Relaxed structures: MgMn6Ga3As3

Biaxial strain was applied to MgMn6Ga3As3 in the (0001) plane. Positive strain is tensile. Indices refer to the conventional cell of the ordered crystal (P-6m2). The atoms and the rest of the lattice relaxed, so that the only stress is the imposed one.

MgMn6Ga3As3 (P-6m2), +0.8% biaxial strain in the (0001) plane, spin-polarized, relaxed in PBE (GPAW):
{"group": "P-6m2", "cell": {"a": 5.172, "c": 8.271}, "sites": [["As", "1e", "2/3", "1/3", 0], ["As", "2g", 0, 0, 0.3239], ["Ga", "1c", "1/3", "2/3", 0], ["Ga", "1d", "1/3", "2/3", 0.5], ["Ga", "1f", "2/3", "1/3", 0.5], ["Mg", "1a", 0, 0, 0], ["Mn", "6n", 0.5004, 0.0008, 0.2475]]}

MgMn6Ga3As3 (P-6m2), +1.6% biaxial strain in the (0001) plane, spin-polarized, relaxed in PBE (GPAW):
{"group": "P-6m2", "cell": {"a": 5.213, "c": 8.244}, "sites": [["As", "1e", "2/3", "1/3", 0], ["As", "2g", 0, 0, 0.3239], ["Ga", "1c", "1/3", "2/3", 0], ["Ga", "1d", "1/3", "2/3", 0.5], ["Ga", "1f", "2/3", "1/3", 0.5], ["Mg", "1a", 0, 0, 0], ["Mn", "6n", 0.5004, 0.0009, 0.2475]]}

MgMn6Ga3As3 (P-6m2), +2.4% biaxial strain in the (0001) plane, spin-polarized, relaxed in PBE (GPAW):
{"group": "P-6m2", "cell": {"a": 5.254, "c": 8.218}, "sites": [["As", "1e", "2/3", "1/3", 0], ["As", "2g", 0, 0, 0.3237], ["Ga", "1c", "1/3", "2/3", 0], ["Ga", "1d", "1/3", "2/3", 0.5], ["Ga", "1f", "2/3", "1/3", 0.5], ["Mg", "1a", 0, 0, 0], ["Mn", "6n", 0.5005, 0.001, 0.2475]]}

MgMn6Ga3As3 (P-6m2), +2.4% biaxial strain in the (0001) plane, other dimensions held, spin-polarized, relaxed in PBE (GPAW):
{"group": "P-6m2", "cell": {"a": 5.254, "c": 8.298}, "sites": [["As", "1e", "2/3", "1/3", 0], ["As", "2g", 0, 0, 0.3218], ["Ga", "1c", "1/3", "2/3", 0], ["Ga", "1d", "1/3", "2/3", 0.5], ["Ga", "1f", "2/3", "1/3", 0.5], ["Mg", "1a", 0, 0, 0], ["Mn", "6n", 0.5004, 0.0009, 0.2475]]}
